Relaxed structures from a DFT study of interstitial Cu in SiO2 (P3221)

They can include metastable forms and reference structures, such as a clean host or a free molecule. Learned potentials proposed many of the starting structures, and made any amorphous part.

A periodic cell (CuO48Si24, charge -1), relaxed in r2SCAN:
73
Lattice="-4.9196 -8.521 0 -9.8392 0 0 0 0 -10.8317" pbc="T T T"
Si -8.605 -6.273 -10.739
O -12.016 -6.055 -10.194
O -7.105 -6.026 -10.197
O -9.547 -1.81 -10.223
O -4.649 -1.715 -10.131
O -7.059 -2.63 -9.804
O -4.64 -6.748 -9.671
O -2.194 -2.485 -9.678
O -9.561 -6.661 -9.5
Si -8.498 -2.376 -9.127
Si -6.107 -6.53 -9.034
Si -11.056 -6.448 -8.95
Si -3.625 -2.236 -8.992
O -8.958 -3.806 -8.54
O -6.606 -7.905 -8.373
O -4.153 -3.635 -8.359
O -11.556 -7.826 -8.287
O -8.329 -1.275 -7.964
O -6.054 -5.386 -7.886
O -11.054 -5.257 -7.858
O -3.557 -1.126 -7.832
Si -9.987 -4.139 -7.316
Si -5.095 -4.285 -7.222
Si -7.539 -0.106 -7.218
Si -2.598 0.001 -7.169
O -10.667 -2.77 -6.902
O -13.528 -7.602 -6.565
O -8.473 -7.331 -6.61
O -5.931 -3.161 -6.45
O -4.157 -5.066 -6.116
O -9.158 -4.84 -6.103
O -6.593 -0.668 -6.042
O -1.695 -0.57 -5.992
Si -8.599 -6.206 -5.465
Si -3.749 -6.492 -5.414
Cu -2.752 -3.741 -5.44
Si -1.294 -2.059 -5.318
Si -6.026 -1.998 -5.311
O -9.517 -1.913 -4.859
O -12.132 -6.196 -4.779
O -7.158 -5.917 -4.792
O -4.604 -1.657 -4.662
O -4.787 -6.887 -4.263
O -9.605 -6.741 -4.313
O -7.059 -2.506 -4.181
O -1.869 -1.684 -3.702
Si -11.045 -6.57 -3.625
Si -6.201 -6.445 -3.599
Si -8.574 -2.296 -3.634
Si -3.435 -2.133 -3.582
O -11.525 -7.944 -2.946
O -9.056 -3.671 -2.922
O -3.887 -3.592 -2.939
O -6.872 -7.647 -2.813
O -5.918 -5.243 -2.571
O -10.988 -5.413 -2.501
O -8.523 -1.148 -2.474
O -3.793 -1.101 -2.308
Si -4.941 -4.175 -1.873
Si -10.04 -4.295 -1.812
Si -7.584 -0.026 -1.808
Si -2.763 -0.013 -1.737
O -5.88 -3.02 -1.265
O -13.425 -7.371 -1.188
O -10.983 -3.188 -1.127
O -8.634 -7.496 -0.933
O -1.69 -0.64 -0.681
O -9.126 -4.943 -0.648
O -4.141 -4.871 -0.645
O -6.676 -0.612 -0.607
Si -3.637 -6.262 -0.013
Si -6.045 -1.986 -0.05
Si -1.184 -2.017 -0.02

A periodic cell (CuO108Si54, charge -1), relaxed in r2SCAN:
163
Lattice="7.3794 -4.2605 -10.8317 0 8.521 -10.8317 7.3794 4.2605 10.8317" pbc="T T T"
O 8.831 5.387 -17.312
O 5.723 3.665 -16.891
Si 6.224 2.275 -16.247
O 7.677 2.509 -15.585
O 7.697 6.028 -15.057
Si 8.688 2.033 -14.419
Si 6.232 6.257 -14.431
Si 11.294 6.383 -14.397
O 5.705 4.875 -13.779
O 10.781 4.945 -13.757
O 8.195 0.674 -13.726
O 8.842 3.207 -13.333
O 6.282 7.378 -13.267
O 10.967 7.433 -13.136
Si 9.787 4.334 -12.652
Si 7.225 0.017 -12.621
Si 4.751 4.262 -12.626
O 6.276 1.16 -12.002
O 3.815 5.4 -11.977
O 8.809 5.437 -11.998
O 10.654 3.653 -11.465
O 3.189 7.891 -11.471
O 8.146 7.926 -11.462
O 13.072 7.879 -11.517
O 8.13 -0.629 -11.447
O 5.668 3.638 -11.445
Si 13.583 6.511 -10.853
Si 6.213 2.255 -10.823
Si 3.745 6.527 -10.821
Si 8.701 6.551 -10.835
O 7.674 2.489 -10.188
O 5.206 6.779 -10.191
O 10.139 6.802 -10.156
O 7.702 -2.551 -9.666
O 5.227 1.7 -9.67
O 10.145 1.762 -9.685
O 7.676 6.018 -9.699
O 12.6 6.042 -9.654
O 2.754 6.031 -9.64
Si 6.242 -2.273 -9.038
Si 3.76 1.928 -9.045
Si 8.692 1.994 -9.032
Si 1.278 6.257 -9.031
Si 6.235 6.304 -9.033
Si 11.142 6.271 -9.013
O 8.354 9.017 -8.5
O 8.18 0.61 -8.381
O 5.697 4.923 -8.381
O 10.617 4.874 -8.4
O 3.227 9.128 -8.395
O 13.052 9.139 -8.402
O 6.332 -1.173 -7.86
O 3.86 3.063 -7.904
O 8.741 3.121 -7.875
O 1.313 7.401 -7.878
O 6.328 7.444 -7.896
O 11.217 7.359 -7.82
Si 4.784 4.207 -7.264
Si 7.313 8.614 -7.308
Si 7.257 -0.025 -7.215
Si 9.674 4.27 -7.236
Si 2.285 8.513 -7.242
Si 12.139 8.532 -7.212
O 6.573 9.949 -6.896
O 6.3 1.107 -6.579
O 11.217 1.16 -6.622
O 3.763 5.261 -6.597
O 8.744 5.429 -6.613
O 13.677 5.414 -6.575
O 11.206 9.669 -6.56
O 8.191 -0.632 -6.051
O 5.729 3.613 -6.099
O 10.592 3.652 -6.063
O 3.232 7.748 -6.134
O 8.145 7.935 -6.082
O 3.23 -0.62 -6.025
O 0.749 3.623 -6.03
Si 8.673 6.557 -5.455
Cu 4.633 9.049 -5.476
Si 3.752 -2.005 -5.38
Si 1.265 2.23 -5.393
Si 6.229 2.235 -5.427
Si 11.144 2.262 -5.45
Si 3.728 6.357 -5.437
Si 8.752 -1.971 -5.341
Si 6.082 10.683 -5.321
O 5.23 -1.772 -4.769
O 7.681 2.481 -4.778
O 12.597 2.555 -4.814
O 5.191 6.63 -4.815
O 10.13 6.783 -4.795
O 10.162 -1.643 -4.669
O 2.716 2.484 -4.732
O 5.201 1.759 -4.277
O 10.15 1.754 -4.277
O 2.734 5.947 -4.258
O 7.681 6.02 -4.29
O 12.588 6.041 -4.261
O 10.159 10.274 -4.198
O 5.488 11.033 -3.7
Si 3.754 1.98 -3.601
Si 8.698 1.977 -3.625
Si 13.549 2.026 -3.617
Si 6.231 6.224 -3.629
Si 11.124 6.277 -3.628
Si 8.642 10.492 -3.642
O 3.257 0.589 -2.961
O 8.155 0.601 -2.989
O 5.728 4.842 -2.967
O 10.595 4.893 -2.999
O 12.914 0.764 -2.899
O 8.19 9.114 -2.92
O 8.767 3.093 -2.457
O 13.678 3.189 -2.501
O 6.275 7.364 -2.489
O 8.711 11.639 -2.484
O 3.849 3.098 -2.434
O 11.2 7.381 -2.45
Si 2.274 -0.022 -1.829
Si 7.228 0.004 -1.81
Si 12.045 -0.015 -1.784
Si 4.785 4.245 -1.794
Si 9.694 4.249 -1.823
Si 7.213 8.494 -1.804
O 1.368 1.157 -1.197
O 6.298 1.166 -1.188
O 3.848 5.406 -1.179
O 8.727 5.361 -1.166
O 6.266 9.591 -1.114
O 11.155 1.123 -1.045
O 10.671 3.673 -0.676
O 5.716 3.648 -0.619
O 8.133 7.847 -0.638
Si 1.305 2.244 -0.006
Si 6.24 2.253 0.009
Si 11.179 2.308 0.024
Si 3.783 6.523 -0.006
Si 8.672 6.476 0.002
O 2.763 2.487 0.635
O 12.666 2.542 0.616
O 5.244 6.729 0.639
O 10.147 6.7 0.618
O 7.671 11.002 0.623
O 7.701 2.465 0.653
O 5.211 1.736 1.138
O 10.22 1.905 1.244
O 7.696 5.987 1.191
Si 3.771 2 1.807
Si 8.72 1.982 1.82
Si 6.229 6.225 1.822
O 10.606 4.828 2.455
O 5.709 4.851 2.459
O 8.166 9.137 2.472
O 3.823 3.122 2.956
O 8.734 3.087 2.994
O 6.287 7.374 2.963
Si 9.664 4.226 3.633
Si 7.216 8.51 3.624
Si 4.792 4.226 3.651
O 8.753 5.403 4.253
O 5.686 3.646 4.827
O 7.691 2.35 5.977
O 7.63 5.978 6.587

A periodic cell (CuO48Si24, charge -1), relaxed in r2SCAN:
73
Lattice="-4.9196 -8.521 0 -9.8392 0 0 0 0 -10.8317" pbc="T T T"
Si -3.688 -6.371 -10.827
Si -8.432 -6.257 -10.743
O -11.943 -6.123 -10.266
O -9.662 -1.959 -10.193
O -4.662 -1.701 -10.215
O -6.994 -5.942 -10.102
O -7.123 -2.478 -9.782
O -2.303 -2.7 -9.703
O -9.469 -6.735 -9.608
O -4.37 -5.984 -9.229
Si -10.99 -6.524 -9.065
Si -8.544 -2.301 -9.062
Si -3.694 -2.213 -9.029
Si -5.905 -6.322 -8.942
O -11.458 -7.911 -8.366
O -6.282 -7.824 -8.395
O -8.995 -3.673 -8.359
O -4.357 -3.387 -8.188
O -3.369 -0.983 -8.05
O -10.919 -5.393 -7.885
O -8.469 -1.138 -7.944
O -6.223 -5.312 -7.683
Si -7.332 -8.433 -7.334
Si -7.527 -0.01 -7.262
Si -9.974 -4.276 -7.222
Si -5.179 -4.237 -7.097
O -8.271 -7.264 -6.758
O -13.391 -7.42 -6.585
O -10.894 -3.102 -6.597
O -6.127 -3.204 -6.309
O -4.111 -4.897 -6.067
O -6.612 -0.649 -6.093
O -1.616 -0.599 -6.102
O -9.052 -4.862 -6.032
Si -8.436 -6.259 -5.517
Si -13.432 -6.286 -5.437
Si -10.955 -1.977 -5.437
Si -6.091 -1.952 -5.314
O -11.96 -6.081 -4.807
O -9.5 -1.753 -4.779
O -4.579 -1.719 -4.8
O -7.047 -6.02 -4.747
O -9.472 -6.935 -4.492
O -4.602 -6.792 -4.281
O -2.126 -2.447 -4.265
O -7.037 -2.326 -4.069
Si -10.871 -6.653 -3.752
Si -6.03 -6.522 -3.594
Si -3.598 -2.246 -3.631
Si -8.535 -2.113 -3.529
O -11.292 -8.089 -3.15
O -4.101 -3.631 -2.996
O -6.556 -7.913 -2.942
O -9.01 -3.489 -2.848
O -10.622 -5.533 -2.626
O -5.974 -5.381 -2.466
O -3.55 -1.119 -2.466
O -8.538 -0.909 -2.457
Si -12.344 -8.346 -1.922
Si -9.904 -4.355 -1.829
Si -5.011 -4.263 -1.794
Si -2.575 -0.034 -1.798
O -12.91 -6.905 -1.592
O -11.014 -3.378 -1.169
O -5.968 -3.071 -1.238
O -8.33 -7.427 -1.033
O -1.666 -0.844 -0.696
O -6.613 -0.563 -0.715
O -8.965 -4.92 -0.645
O -4.126 -4.855 -0.616
Cu -4.963 -8.176 -0.1
Si -6.094 -1.95 -0.088
Si -11.107 -2.277 -0.013

A periodic cell (CuO108Si54, charge -1), relaxed in r2SCAN:
163
Lattice="7.3794 -4.2605 -10.8317 0 8.521 -10.8317 7.3794 4.2605 10.8317" pbc="T T T"
O 8.78 5.403 -17.426
O 5.646 3.612 -16.857
Si 6.212 2.229 -16.245
O 7.677 2.468 -15.624
O 7.675 6.002 -15.105
Si 8.683 1.974 -14.45
Si 6.226 6.243 -14.447
Si 11.146 6.202 -14.419
O 8.134 0.582 -13.817
O 10.628 4.828 -13.78
O 5.715 4.864 -13.786
O 8.73 3.102 -13.309
O 11.221 7.347 -13.276
O 6.282 7.38 -13.3
Si 7.207 -0.031 -12.651
Si 4.818 4.231 -12.601
Si 9.7 4.194 -12.6
O 3.874 5.365 -11.953
O 8.746 5.395 -12.044
O 6.376 1.107 -11.889
O 8.137 -0.811 -11.542
O 5.771 3.622 -11.454
O 3.28 7.867 -11.501
O 8.139 7.887 -11.48
O 13.083 7.882 -11.468
O 10.564 3.597 -11.415
Cu 9.721 0.347 -10.977
Si 8.692 6.496 -10.87
Si 11.014 2.082 -10.815
Si 6.3 2.266 -10.753
Si 3.793 6.503 -10.812
O 5.242 6.772 -10.161
O 10.154 6.766 -10.242
O 7.721 2.561 -10.082
O 7.651 -2.616 -9.665
O 2.768 6.022 -9.661
O 7.705 5.999 -9.685
O 12.592 5.993 -9.675
O 5.243 1.762 -9.633
O 10.319 2.379 -9.183
Si 11.123 6.253 -9.052
Si 6.226 -2.265 -9
Si 3.778 1.99 -9.003
Si 1.307 6.244 -9.013
Si 6.26 6.235 -9.022
Si 8.768 2.175 -8.887
O 5.704 4.853 -8.412
O 10.554 4.938 -8.354
O 3.294 9.096 -8.366
O 8.126 9.157 -8.431
O 8.284 0.717 -8.31
O 13.12 9.149 -8.32
O 6.385 -1.086 -7.918
O 11.209 7.409 -7.92
O 3.831 3.113 -7.841
O 6.357 7.325 -7.83
O 1.391 7.365 -7.85
O 8.502 3.259 -7.68
Si 7.304 0.051 -7.222
Si 4.782 4.26 -7.225
Si 9.636 4.3 -7.192
Si 2.338 8.5 -7.203
Si 7.244 8.531 -7.232
Si 12.137 8.509 -7.216
O 6.32 1.151 -6.568
O 3.856 5.422 -6.604
O 13.645 5.397 -6.6
O 6.255 9.64 -6.605
O 11.204 9.68 -6.627
O 11.172 1.087 -6.539
O 8.817 5.526 -6.54
O 0.732 3.625 -6.057
O 10.605 3.634 -6.071
O 5.713 3.658 -6.055
O 8.233 8.024 -6.057
O 3.208 -0.634 -6.029
O 8.186 -0.622 -6.042
O 3.26 7.896 -6.023
Si 3.758 -2.024 -5.432
Si 8.7 -2.012 -5.415
Si 1.289 2.263 -5.404
Si 6.247 2.282 -5.414
Si 11.127 2.254 -5.429
Si 3.784 6.499 -5.398
Si 8.762 6.646 -5.401
O 5.21 -1.792 -4.777
O 10.153 -1.8 -4.756
O 2.751 2.511 -4.775
O 7.698 2.507 -4.755
O 12.603 2.48 -4.807
O 10.227 6.879 -4.759
O 5.239 6.708 -4.746
O 5.222 1.767 -4.274
O 2.739 5.965 -4.292
O 10.143 10.186 -4.298
O 10.159 1.78 -4.221
O 12.622 5.97 -4.224
O 7.773 6.149 -4.245
O 5.226 10.223 -4.236
Si 8.693 10.44 -3.651
Si 8.692 2 -3.594
Si 13.579 1.993 -3.62
Si 3.782 2.062 -3.61
Si 6.294 6.221 -3.612
Si 11.164 6.266 -3.595
O 5.974 4.714 -3.116
O 8.173 0.603 -2.975
O 13.079 0.606 -2.966
O 10.566 4.893 -2.997
O 8.187 9.084 -2.962
O 3.26 0.686 -2.934
O 13.6 3.127 -2.458
O 3.882 3.229 -2.504
O 8.829 11.572 -2.514
O 8.755 3.094 -2.405
O 6.348 7.33 -2.442
O 11.267 7.333 -2.389
Si 4.897 4.382 -1.926
Si 2.345 -0.063 -1.845
Si 7.222 -0.002 -1.816
Si 12.147 -0.025 -1.803
Si 9.68 4.264 -1.798
Si 7.242 8.478 -1.791
O 4.257 5.79 -1.594
O 1.293 0.964 -1.181
O 11.222 1.131 -1.162
O 6.297 1.16 -1.19
O 6.322 9.657 -1.179
O 8.751 5.392 -1.127
O 5.698 3.68 -0.687
O 10.666 3.653 -0.666
O 8.176 7.9 -0.604
Si 1.251 2.057 -0.02
Si 6.215 2.307 -0.048
Si 11.148 2.261 -0.01
Si 8.675 6.508 0.044
Si 6.223 10.752 0.001
O 2.715 2.329 0.602
O 7.671 2.538 0.615
O 5.205 6.62 0.582
O 12.598 2.476 0.665
O 10.15 6.737 0.665
O 7.675 11.005 0.661
O 5.219 1.778 1.119
O 10.123 1.778 1.138
O 7.687 6.016 1.216
Si 3.771 1.96 1.789
Si 8.663 2.021 1.777
Si 6.169 6.231 1.775
O 5.728 4.851 2.506
O 10.634 4.869 2.479
O 8.166 9.124 2.462
O 3.799 3.109 2.922
O 6.25 7.377 2.933
O 8.744 3.119 2.961
Si 4.738 4.238 3.611
Si 9.673 4.257 3.625
Si 7.189 8.496 3.591
O 8.735 5.392 4.275
O 5.646 3.59 4.789
Si 6.197 2.216 5.414
O 7.67 2.438 6.041
O 7.68 6.032 6.613

A periodic cell (CuO48Si24, atomic moments summing to 0.6 μB), relaxed in r2SCAN:
73
Lattice="-4.9196 -8.521 0 -9.8392 0 0 0 0 -10.8317" pbc="T T T"
Si -13.419 -6.309 -10.829
Si -8.485 -6.253 -10.774
Si -1.273 -2.157 -10.787
Cu -14.247 -8.423 -10.387
O -11.942 -6.013 -10.181
O -7.032 -5.986 -10.125
O -4.681 -1.723 -10.139
O -9.681 -1.85 -10.04
O -7.152 -2.497 -9.765
O -2.285 -2.649 -9.653
O -9.49 -6.742 -9.611
O -4.533 -6.458 -9.384
Si -10.973 -6.522 -9.005
Si -8.526 -2.325 -8.964
Si -3.709 -2.282 -8.98
Si -6.073 -6.423 -8.901
O -11.471 -7.921 -8.361
O -6.522 -7.896 -8.379
O -8.996 -3.716 -8.328
O -4.293 -3.609 -8.298
O -3.507 -1.137 -7.86
O -10.915 -5.42 -7.813
O -8.415 -1.175 -7.836
O -6.166 -5.374 -7.675
Si -7.481 -8.52 -7.227
Si -9.968 -4.292 -7.164
Si -7.493 0.001 -7.195
Si -5.155 -4.252 -7.097
O -13.361 -7.374 -6.576
O -8.393 -7.343 -6.62
O -10.875 -3.105 -6.558
O -6.076 -3.109 -6.442
O -9.032 -4.882 -5.991
O -4.148 -4.881 -6
O -6.577 -0.593 -6.003
O -1.65 -0.616 -6.045
Si -13.421 -6.27 -5.393
Si -8.461 -6.274 -5.414
Si -10.955 -1.989 -5.39
Si -6.07 -1.957 -5.311
O -11.948 -6.037 -4.772
O -7.018 -6.054 -4.737
O -4.579 -1.778 -4.731
O -9.501 -1.731 -4.745
O -9.459 -6.838 -4.287
O -4.573 -6.809 -4.238
O -2.112 -2.494 -4.222
O -7.049 -2.412 -4.114
Si -10.916 -6.594 -3.651
Si -6.012 -6.542 -3.568
Si -3.572 -2.278 -3.571
Si -8.533 -2.186 -3.532
O -11.382 -8.037 -3.098
O -6.523 -7.918 -2.886
O -4.052 -3.664 -2.906
O -9.056 -3.571 -2.901
O -10.791 -5.499 -2.469
O -5.956 -5.396 -2.435
O -3.519 -1.143 -2.419
O -8.508 -1.029 -2.397
Si -12.384 -8.416 -1.876
Si -9.952 -4.316 -1.789
Si -5.029 -4.261 -1.756
Si -2.578 -0.019 -1.76
O -13.075 -6.996 -1.512
O -5.969 -3.062 -1.203
O -8.397 -7.388 -1.091
O -10.962 -3.242 -1.12
O -6.585 -0.546 -0.668
O -8.997 -4.88 -0.615
O -1.692 -0.728 -0.588
O -4.188 -4.875 -0.532
Si -6.098 -1.953 -0.04

A periodic cell (CuO48Si24, charge +2, atomic moments summing to 1 μB), relaxed in r2SCAN:
73
Lattice="-4.9196 -8.521 0 -9.8392 0 0 0 0 -10.8317" pbc="T T T"
Si -8.537 -6.267 -10.82
O -7.071 -5.984 -10.189
O -9.646 -1.765 -10.174
O -4.647 -1.772 -10.163
O -11.947 -5.919 -10.134
O -4.644 -6.769 -9.786
O -2.239 -2.608 -9.651
O -7.15 -2.494 -9.74
O -9.524 -6.762 -9.645
Si -10.963 -6.521 -8.968
Si -6.12 -6.481 -8.998
Si -8.56 -2.292 -9.007
Si -3.679 -2.279 -8.978
O -6.547 -7.938 -8.465
O -11.58 -7.905 -8.434
O -9.104 -3.675 -8.419
O -4.201 -3.656 -8.342
O -8.518 -1.126 -7.902
O -3.529 -1.133 -7.861
O -10.908 -5.444 -7.775
O -5.983 -5.425 -7.818
Si -12.497 -8.503 -7.236
Si -7.495 -8.511 -7.249
Si -9.981 -4.265 -7.18
Si -5.103 -4.244 -7.137
O -8.389 -7.307 -6.668
O -13.442 -7.344 -6.629
O -10.897 -3.09 -6.576
O -6.07 -3.11 -6.532
O -6.649 -0.594 -6.071
O -1.643 -0.579 -6.078
O -4.17 -4.859 -5.983
O -8.999 -4.841 -6.035
Si -3.617 -6.265 -5.419
Si -8.477 -6.25 -5.445
Si -6.103 -1.953 -5.395
Si -1.139 -1.964 -5.419
O -11.964 -6.04 -4.853
O -7.028 -6.044 -4.766
O -9.532 -1.704 -4.752
O -4.624 -1.699 -4.801
O -9.493 -6.805 -4.309
O -2.156 -2.466 -4.268
O -4.561 -6.794 -4.211
O -7.066 -2.406 -4.174
Si -10.958 -6.54 -3.703
Si -3.629 -2.259 -3.66
Si -6.036 -6.551 -3.603
Si -8.551 -2.221 -3.587
O -4.179 -3.651 -3.059
O -11.529 -7.901 -3.029
O -9.066 -3.614 -2.968
O -6.559 -7.938 -2.939
O -10.905 -5.468 -2.495
O -5.973 -5.463 -2.4
O -3.555 -1.198 -2.425
O -8.516 -1.108 -2.374
Si -9.98 -4.324 -1.852
Si -5.086 -4.234 -1.866
Si -7.459 -0.013 -1.846
Si -2.632 -0.035 -1.836
O -10.989 -3.244 -1.179
O -6.013 -3.102 -1.196
O -13.363 -7.391 -1.07
O -8.429 -7.435 -1.104
O -9.055 -4.907 -0.669
O -4.078 -4.782 -0.694
O -1.633 -0.714 -0.669
O -6.563 -0.589 -0.649
Cu -14.669 -8.376 -0.029
Si -3.515 -6.088 -0.003
Si -1.271 -2.191 -0.001
Si -6.081 -2.003 -0.017

A periodic cell (CuO48Si24, charge +2, atomic moments summing to 1 μB), relaxed in r2SCAN:
73
Lattice="-4.9196 -8.521 0 -9.8392 0 0 0 0 -10.8317" pbc="T T T"
Si -3.685 -6.2 -10.789
O -12.034 -6.057 -10.192
O -7.161 -5.969 -10.194
O -4.822 -1.705 -10.068
O -9.711 -1.624 -10.006
O -7.256 -2.696 -9.858
O -2.301 -2.464 -9.772
O -9.572 -6.769 -9.633
O -4.665 -6.61 -9.556
Si -8.613 -2.307 -9.11
Si -11.059 -6.613 -9.047
Si -6.171 -6.441 -9.026
Si -3.697 -2.193 -9.029
O -11.586 -8.008 -8.429
O -6.633 -7.791 -8.3
O -9.105 -3.729 -8.34
O -4.138 -3.594 -8.345
O -6.171 -5.211 -7.882
O -11.04 -5.522 -7.824
O -3.542 -1.111 -7.847
O -8.184 -1.517 -7.732
Si -7.525 -8.517 -7.165
Si -10.177 -4.362 -7.188
Si -4.947 -4.341 -7.211
Cu -7.57 -3.683 -7.16
Si -7.41 -0.161 -7.176
O -13.356 -7.679 -6.466
O -8.479 -7.425 -6.453
O -11.016 -3.182 -6.538
O -5.918 -3.273 -6.357
O -4.036 -5.134 -6.206
O -9.002 -4.883 -6.141
O -6.348 -0.697 -6.09
O -1.609 -0.649 -6.07
Si -13.407 -6.457 -5.403
Si -10.923 -2.01 -5.393
Si -8.508 -6.27 -5.341
Si -5.895 -1.988 -5.263
O -9.382 -1.887 -4.912
O -11.957 -6.114 -4.802
O -7.033 -5.93 -4.795
O -4.403 -1.826 -4.752
O -4.612 -6.805 -4.236
O -9.512 -6.639 -4.155
O -6.96 -2.418 -4.15
O -1.967 -2.441 -4.116
Si -6.059 -6.478 -3.601
Si -8.478 -2.22 -3.598
Si -10.998 -6.443 -3.537
Si -3.45 -2.277 -3.509
O -6.678 -7.828 -2.984
O -3.988 -3.678 -2.937
O -8.971 -3.59 -2.91
O -11.51 -7.792 -2.824
O -5.955 -5.35 -2.459
O -10.989 -5.229 -2.477
O -8.537 -1.014 -2.533
O -3.523 -1.139 -2.372
Si -12.554 -8.435 -1.769
Si -7.583 -8.423 -1.79
Si -5.019 -4.212 -1.809
Si -10.01 -4.144 -1.794
O -5.945 -2.999 -1.283
O -8.567 -7.289 -1.198
O -10.875 -2.917 -1.2
O -13.533 -7.326 -1.119
O -9.196 -4.81 -0.559
O -4.18 -4.793 -0.557
O -6.797 -0.609 -0.571
O -1.723 -0.44 -0.581
Si -6.176 -1.996 -0.051
Si -8.63 -6.213 0.001
Si -1.255 -1.865 -0.008

A periodic cell (CuO48Si24, charge +2, atomic moments summing to 1 μB), relaxed in r2SCAN:
73
Lattice="-4.9196 -8.521 0 -9.8392 0 0 0 0 -10.8317" pbc="T T T"
Si -3.653 -6.278 -10.809
Si -6.185 -2.11 -10.814
Si -1.219 -1.993 -10.776
Si -8.553 -6.112 -10.739
O -11.997 -6.098 -10.237
O -4.737 -1.853 -10.151
O -7.078 -5.914 -10.148
O -9.651 -1.739 -10.077
O -2.281 -2.698 -9.829
O -7.215 -2.638 -9.688
O -9.532 -6.719 -9.624
O -4.646 -6.717 -9.621
Si -3.688 -2.405 -9.054
Si -11.03 -6.579 -9.032
Si -6.112 -6.514 -8.987
Si -8.614 -2.322 -8.954
O -11.519 -8.008 -8.469
O -6.676 -7.938 -8.474
O -4.171 -3.788 -8.389
O -9.227 -3.665 -8.313
O -3.481 -1.298 -7.898
O -11.031 -5.505 -7.82
O -8.446 -1.225 -7.785
O -6.071 -5.487 -7.741
Si -2.603 -0.099 -7.279
Si -10.084 -4.39 -7.151
Si -5.095 -4.335 -7.176
Si -7.496 -0.039 -7.244
O -13.329 -7.384 -6.627
O -5.976 -3.114 -6.587
O -8.481 -7.55 -6.55
O -11.041 -3.318 -6.377
O -1.567 -0.698 -6.167
O -9.077 -5.024 -6.056
O -6.52 -0.589 -6.067
O -4.186 -4.925 -5.974
Si -5.941 -1.96 -5.472
Si -8.557 -6.408 -5.412
Si -13.434 -6.321 -5.424
Si -10.932 -2.034 -5.438
O -4.446 -1.757 -4.874
O -9.434 -1.87 -4.817
O -7.097 -6.191 -4.749
O -12 -6.041 -4.741
O -4.592 -6.94 -4.284
O -9.548 -6.865 -4.212
O -6.865 -2.417 -4.203
O -1.989 -2.177 -4.01
Si -8.356 -2.325 -3.686
Si -6.013 -6.574 -3.639
Si -10.992 -6.523 -3.581
Si -3.61 -2.147 -3.565
O -8.871 -3.673 -2.971
O -6.511 -7.979 -2.851
O -11.553 -7.86 -2.866
O -4.057 -3.542 -2.917
Cu -0.757 -1.278 -2.629
O -5.907 -5.415 -2.538
O -10.864 -5.325 -2.478
O -8.577 -1.118 -2.539
O -3.675 -0.983 -2.432
Si -12.515 -8.514 -1.762
Si -5.033 -4.259 -1.822
Si -9.895 -4.223 -1.841
Si -7.68 -8.395 -1.715
O -10.749 -2.849 -1.377
O -8.483 -7.155 -1.167
O -6.054 -3.186 -1.188
O -13.527 -7.447 -1.121
O -4.108 -4.892 -0.665
O -6.738 -0.738 -0.637
O -1.801 -0.619 -0.615
O -9.132 -4.729 -0.526

A periodic cell (CuO48Si24, charge +2, net moment 1 μB), relaxed in HSE06:
73
Lattice="-4.9196 -8.521 0 -9.8392 0 0 0 0 -10.8317" pbc="T T T"
Si -3.604 -6.219 -10.817
Si -10.966 -2.07 -10.828
O -7.063 -5.952 -10.175
O -4.658 -1.877 -10.181
O -9.527 -1.814 -10.173
O -12.024 -5.87 -10.117
Cu -4.683 -0.005 -9.923
O -9.579 -6.656 -9.657
O -4.608 -6.719 -9.665
O -7.103 -2.66 -9.719
O -2.142 -2.581 -9.662
Si -6.046 -6.459 -9.01
Si -3.561 -2.361 -8.994
Si -8.523 -2.311 -9.019
Si -11.072 -6.353 -8.939
O -11.416 -7.862 -8.442
O -6.596 -7.842 -8.4
O -9.059 -3.655 -8.328
O -4.062 -3.637 -8.221
O -3.622 -0.945 -8.16
O -6.004 -5.345 -7.858
O -8.339 -1.142 -7.936
O -10.949 -5.332 -7.743
Si -12.384 -8.506 -7.256
Si -7.56 -8.452 -7.269
Si -5.079 -4.268 -7.11
Si -9.963 -4.209 -7.113
O -13.339 -7.358 -6.671
O -8.539 -7.342 -6.655
O -10.88 -3.058 -6.493
O -5.999 -3.093 -6.534
O -6.517 -0.571 -6.103
O -1.802 -0.642 -6.117
O -9.035 -4.861 -5.984
O -4.2 -4.945 -5.952
Si -13.48 -6.354 -5.403
Si -8.548 -6.285 -5.418
Si -6.067 -1.95 -5.395
Si -1.165 -1.92 -5.361
O -7.063 -6.131 -4.826
O -4.61 -1.725 -4.75
O -12.032 -6.133 -4.744
O -9.569 -1.575 -4.715
O -4.65 -6.959 -4.29
O -9.53 -6.807 -4.255
O -7.112 -2.399 -4.262
O -2.143 -2.402 -4.181
Si -10.986 -6.579 -3.611
Si -6.084 -6.61 -3.645
Si -8.559 -2.177 -3.602
Si -3.626 -2.245 -3.587
O -4.11 -3.667 -3.016
O -9.113 -3.586 -3.049
O -11.432 -7.957 -2.898
O -6.716 -7.887 -2.884
O -5.961 -5.467 -2.519
O -10.921 -5.433 -2.475
O -3.618 -1.184 -2.353
O -8.418 -1.17 -2.336
Si -9.999 -4.26 -1.895
Si -5.044 -4.32 -1.892
Si -2.641 -0.076 -1.736
Si -7.463 -0.023 -1.749
O -6.031 -3.198 -1.263
O -10.924 -3.177 -1.153
O -13.257 -7.387 -1.069
O -8.544 -7.582 -0.848
O -8.99 -4.891 -0.778
O -4.144 -4.877 -0.675
O -6.496 -0.668 -0.561
O -1.682 -0.685 -0.598
Si -6.152 -2.179 -0.066
Si -8.483 -6.167 -0.01
